Relaxed structures: TaRu2Ag

In TaRu2Ag, every Ru atom was replaced by Co or Ir. Each began in the structure of TaRu2Ag, and the atoms and the lattice relaxed within its symmetry.

TaCo2Ag (Fm-3m), held on the lattice of TaRu2Ag, spin-polarized, relaxed in PBE (GPAW):
{"group": "Fm-3m", "cell": {"a": 6.305}, "sites": [["Ag", "4a", 0, 0, 0], ["Co", "8c", 0.25, 0.25, 0.25], ["Ta", "4b", 0, 0, 0.5]]}
